Relaxed structures: Sn2SeTe

In Sn2SeTe, one Se atom in 7 was replaced by S or As. All runs used one cell of 28 atoms, in which the atoms and the lattice relaxed.

Sn2SeTe (R-3m), relaxed in LDA (SIESTA):
{"group": "R-3m", "cell": {"a": 4.317, "c": 21.203}, "sites": [["Se", "3a", 0, 0, 0], ["Sn", "6c", 0, 0, 0.2552], ["Te", "3b", 0, 0, 0.5]]}

S substituting for Se in Sn2SeTe (R-3m), 1 in 7, relaxed in PBEsol (VASP):
{"group": "R-3", "cell": {"a": 11.41, "c": 21.163}, "sites": [["S", "3a", 0, 0, 0], ["Se", "18f", 0.0489, 0.8102, 0.6665], ["Sn", "6c", 0, 0, 0.2561], ["Sn", "18f", 0.0454, 0.8135, 0.9235], ["Sn", "18f", 0.0483, 0.8094, 0.411], ["Te", "3b", 0, 0, 0.5], ["Te", "18f", 0.045, 0.8067, 0.1675]]}

S substituting for Se in Sn2SeTe (R-3m), 1 in 7, relaxed in LDA (SIESTA):
{"group": "R-3", "cell": {"a": 11.399, "c": 21.126}, "sites": [["S", "3a", 0, 0, 0], ["Se", "18f", 0.049, 0.8104, 0.6666], ["Sn", "6c", 0, 0, 0.2557], ["Sn", "18f", 0.0452, 0.8138, 0.9231], ["Sn", "18f", 0.0482, 0.8094, 0.4116], ["Te", "3b", 0, 0, 0.5], ["Te", "18f", 0.0448, 0.8065, 0.1675]]}

As substituting for Se in Sn2SeTe (R-3m), 1 in 7, relaxed in PBEsol (VASP):
{"group": "R-3", "cell": {"a": 11.408, "c": 21.252}, "sites": [["As", "3a", 0, 0, 0], ["Se", "18f", 0.0466, 0.809, 0.6668], ["Sn", "6c", 0, 0, 0.2551], ["Sn", "18f", 0.0434, 0.815, 0.9237], ["Sn", "18f", 0.0487, 0.8095, 0.4112], ["Te", "3b", 0, 0, 0.5], ["Te", "18f", 0.0482, 0.81, 0.1665]]}

As substituting for Se in Sn2SeTe (R-3m), 1 in 7, relaxed in LDA (SIESTA):
{"group": "R-3", "cell": {"a": 11.39, "c": 21.214}, "sites": [["As", "3a", 0, 0, 0], ["Se", "18f", 0.0466, 0.8092, 0.6668], ["Sn", "6c", 0, 0, 0.2548], ["Sn", "18f", 0.0435, 0.8149, 0.9233], ["Sn", "18f", 0.0487, 0.8095, 0.4117], ["Te", "3b", 0, 0, 0.5], ["Te", "18f", 0.048, 0.8097, 0.1667]]}
